Relaxed structures: TiMoC

One point defect at a time was put into TiMoC: Mo-on-Ti antisite; Mo vacancy; Mo interstitial. The perfect cell has 27 atoms. Its lattice was held, and the atoms relaxed.

A neutral Mo-on-Ti antisite in TiMoC (P3m1), 27-atom cell, relaxed in PBE (VASP):
{"group": "R3m", "cell": {"a": 9.045, "c": 14.466}, "sites": [["C", "9b", 0.2213, 0.4425, 0.7779], ["C", "9b", 0.222, 0.444, 0.1099], ["C", "9b", 0.222, 0.444, 0.4445], ["Mo", "3a", 0, 0, 0.0317], ["Mo", "9b", 0.1102, 0.2203, 0.5279], ["Mo", "9b", 0.1103, 0.2206, 0.8617], ["Mo", "9b", 0.1105, 0.5552, 0.8614], ["Ti", "3a", 0, 0, 0.3605], ["Ti", "3a", 0, 0, 0.6944], ["Ti", "18c", 0.0002, 0.3342, 0.0272]]}

A neutral Mo vacancy in TiMoC (P3m1), 27-atom cell, relaxed in PBE (VASP):
{"group": "R3m", "cell": {"a": 9.045, "c": 14.466}, "sites": [["C", "9b", 0.1058, 0.5529, 0.2218], ["C", "9b", 0.1093, 0.5547, 0.8892], ["C", "9b", 0.1107, 0.5554, 0.5562], ["Mo", "3a", 0, 0, 0.3038], ["Mo", "3a", 0, 0, 0.9756], ["Mo", "18c", 0.0015, 0.3397, 0.3047], ["Ti", "9b", 0.2185, 0.1092, 0.4753], ["Ti", "9b", 0.2196, 0.1098, 0.8029], ["Ti", "9b", 0.2221, 0.111, 0.1389]]}

A neutral Mo interstitial in TiMoC (P3m1), 27-atom cell, relaxed in PBE (VASP):
{"group": "R3m", "cell": {"a": 9.045, "c": 14.466}, "sites": [["C", "3a", 0, 0, 0.3318], ["C", "3a", 0, 0, 0.6767], ["C", "3a", 0, 0, 0.9911], ["C", "18c", 0.0005, 0.3336, 0.6653], ["Mo", "3a", 0, 0, 0.833], ["Mo", "9b", 0.2028, 0.4057, 0.4154], ["Mo", "9b", 0.2174, 0.1087, 0.0804], ["Mo", "9b", 0.2189, 0.1094, 0.4194], ["Ti", "9b", 0.0817, 0.5408, 0.5875], ["Ti", "9b", 0.108, 0.2161, 0.5875], ["Ti", "9b", 0.1102, 0.2205, 0.2463]]}
